Relaxed structures: SrAgCu2Sb2

In SrAgCu2Sb2, one Sr atom in 4 was replaced by K, La or Hf. All runs used one cell of 24 atoms, in which the atoms and the lattice relaxed.

SrAgCu2Sb2 (P-3m1), relaxed in SG4 (VASP):
{"group": "P-3m1", "cell": {"a": 4.386, "c": 7.671}, "sites": [["Ag", "1b", 0, 0, 0.5], ["Cu", "2d", "1/3", "2/3", 0.6323], ["Sb", "2d", "1/3", "2/3", 0.2711], ["Sr", "1a", 0, 0, 0]]}

K substituting for Sr in SrAgCu2Sb2 (P-3m1), 1 in 4, relaxed in r2SCAN (our DFT code):
{"group": "P-3m1", "cell": {"a": 8.773, "c": 8.077}, "sites": [["Ag", "1b", 0, 0, 0.5], ["Ag", "3f", 0, 0.5, 0.5], ["Cu", "2d", "1/3", "2/3", 0.6142], ["Cu", "6i", 0.1677, 0.3354, 0.3737], ["K", "1a", 0, 0, 0], ["Sb", "2d", "1/3", "2/3", 0.2673], ["Sb", "6i", 0.1679, 0.3357, 0.7225], ["Sr", "3e", 0, 0.5, 0]]}

K substituting for Sr in SrAgCu2Sb2 (P-3m1), 1 in 4, relaxed in PBEsol (our DFT code):
{"group": "P-3m1", "cell": {"a": 8.7, "c": 7.926}, "sites": [["Ag", "1b", 0, 0, 0.5], ["Ag", "3f", 0, 0.5, 0.5], ["Cu", "2d", "1/3", "2/3", 0.3839], ["Cu", "6i", 0.1676, 0.3353, 0.6263], ["K", "1a", 0, 0, 0], ["Sb", "2d", "1/3", "2/3", 0.733], ["Sb", "6i", 0.1675, 0.3351, 0.276], ["Sr", "3e", 0, 0.5, 0]]}

K substituting for Sr in SrAgCu2Sb2 (P-3m1), 1 in 4, relaxed in SG4 (VASP):
{"group": "P-3m1", "cell": {"a": 8.712, "c": 7.903}, "sites": [["Ag", "1b", 0, 0, 0.5], ["Ag", "3f", 0, 0.5, 0.5], ["Cu", "2d", "1/3", "2/3", 0.6168], ["Cu", "6i", 0.1676, 0.3352, 0.3741], ["K", "1a", 0, 0, 0], ["Sb", "2d", "1/3", "2/3", 0.268], ["Sb", "6i", 0.1674, 0.3348, 0.7237], ["Sr", "3e", 0, 0.5, 0]]}

K substituting for Sr in SrAgCu2Sb2 (P-3m1), 1 in 4, relaxed in HSE06 (our DFT code):
{"group": "P-3m1", "cell": {"a": 8.829, "c": 8.084}, "sites": [["Ag", "1b", 0, 0, 0.5], ["Ag", "3f", 0, 0.5, 0.5], ["Cu", "2d", "1/3", "2/3", 0.3874], ["Cu", "6i", 0.1676, 0.3353, 0.6265], ["K", "1a", 0, 0, 0], ["Sb", "2d", "1/3", "2/3", 0.7331], ["Sb", "6i", 0.1682, 0.3364, 0.278], ["Sr", "3e", 0, 0.5, 0]]}

La substituting for Sr in SrAgCu2Sb2 (P-3m1), 1 in 4, relaxed in r2SCAN (our DFT code):
{"group": "P-3m1", "cell": {"a": 8.872, "c": 7.694}, "sites": [["Ag", "1b", 0, 0, 0.5], ["Ag", "3f", 0, 0.5, 0.5], ["Cu", "2d", "1/3", "2/3", 0.6402], ["Cu", "6i", 0.1656, 0.3312, 0.3634], ["La", "1a", 0, 0, 0], ["Sb", "2d", "1/3", "2/3", 0.2747], ["Sb", "6i", 0.1658, 0.3316, 0.7338], ["Sr", "3e", 0, 0.5, 0]]}

La substituting for Sr in SrAgCu2Sb2 (P-3m1), 1 in 4, relaxed in PBEsol (our DFT code):
{"group": "P-3m1", "cell": {"a": 8.796, "c": 7.512}, "sites": [["Ag", "1b", 0, 0, 0.5], ["Ag", "3f", 0, 0.5, 0.5], ["Cu", "2d", "1/3", "2/3", 0.3582], ["Cu", "6i", 0.1657, 0.3314, 0.6389], ["La", "1a", 0, 0, 0], ["Sb", "2d", "1/3", "2/3", 0.7276], ["Sb", "6i", 0.166, 0.332, 0.2651], ["Sr", "3e", 0, 0.5, 0]]}

La substituting for Sr in SrAgCu2Sb2 (P-3m1), 1 in 4, relaxed in SG4 (VASP):
{"group": "P-3m1", "cell": {"a": 8.81, "c": 7.479}, "sites": [["Ag", "1b", 0, 0, 0.5], ["Ag", "3f", 0, 0.5, 0.5], ["Cu", "2d", "1/3", "2/3", 0.6433], ["Cu", "6i", 0.1657, 0.3313, 0.3602], ["La", "1a", 0, 0, 0], ["Sb", "2d", "1/3", "2/3", 0.2731], ["Sb", "6i", 0.1659, 0.3318, 0.7346], ["Sr", "3e", 0, 0.5, 0]]}

La substituting for Sr in SrAgCu2Sb2 (P-3m1), 1 in 4, relaxed in HSE06 (our DFT code):
{"group": "P-3m1", "cell": {"a": 8.943, "c": 7.634}, "sites": [["Ag", "1b", 0, 0, 0.5], ["Ag", "3f", 0, 0.5, 0.5], ["Cu", "2d", "1/3", "2/3", 0.644], ["Cu", "6i", 0.1655, 0.3311, 0.3598], ["La", "1a", 0, 0, 0], ["Sb", "2d", "1/3", "2/3", 0.2748], ["Sb", "6i", 0.1656, 0.3311, 0.7352], ["Sr", "3e", 0, 0.5, 0]]}

Hf substituting for Sr in SrAgCu2Sb2 (P-3m1), 1 in 4, relaxed in r2SCAN (our DFT code):
24
Lattice="0.0097 0.0056 7.5622 8.8068 -0.0095 0.0118 -4.4116 7.6412 0" pbc="T T T"
Hf 4.356 7.614 0.298
Sb 2.108 1.222 1.834
Sb 6.664 1.258 1.879
Sb 4.417 5.15 1.879
Sb -0.032 5.08 2.19
Cu 2.223 6.383 2.537
Cu 4.367 2.526 2.681
Cu 0.013 2.483 2.817
Cu -2.259 6.418 2.817
Ag 2.15 3.914 3.816
Ag 0.048 7.554 3.816
Ag 4.322 7.594 3.755
Ag -2.145 3.861 3.859
Cu 2.198 1.274 4.56
Cu 6.603 1.292 4.734
Cu 4.416 5.079 4.734
Cu -0.005 5.096 5.136
Sb 4.381 2.534 5.416
Sb 0.023 2.338 5.673
Sb -2.379 6.499 5.673
Sb 2.367 6.466 5.675
Sr -2.181 3.84 7.515
Sr 2.179 3.845 7.55
Sr 0.003 7.613 7.55

Hf substituting for Sr in SrAgCu2Sb2 (P-3m1), 1 in 4, relaxed in PBEsol (our DFT code):
24
Lattice="0.0081 0.0047 7.3955 8.735 -0.0076 0.0097 -4.374 7.576 0" pbc="T T T"
Hf 4.331 7.556 0.303
Sb 2.117 1.227 1.79
Sb 6.587 1.25 1.831
Sb 4.372 5.086 1.831
Sb -0.022 5.043 2.135
Cu 4.335 2.508 2.627
Cu 2.222 6.339 2.56
Cu 0.005 2.461 2.699
Cu -2.244 6.357 2.699
Ag -2.136 3.822 3.735
Ag 2.126 3.856 3.729
Ag 0.024 7.496 3.729
Ag 4.325 7.553 3.681
Cu 2.201 1.276 4.504
Cu 6.535 1.283 4.614
Cu 4.375 5.026 4.614
Cu -0.016 5.047 5.011
Sb 4.353 2.518 5.347
Sb 2.346 6.41 5.541
Sb 0.016 2.315 5.553
Sb -2.366 6.44 5.553
Sr -2.154 3.812 7.356
Sr 2.149 3.819 7.381
Sr 0.004 7.535 7.381
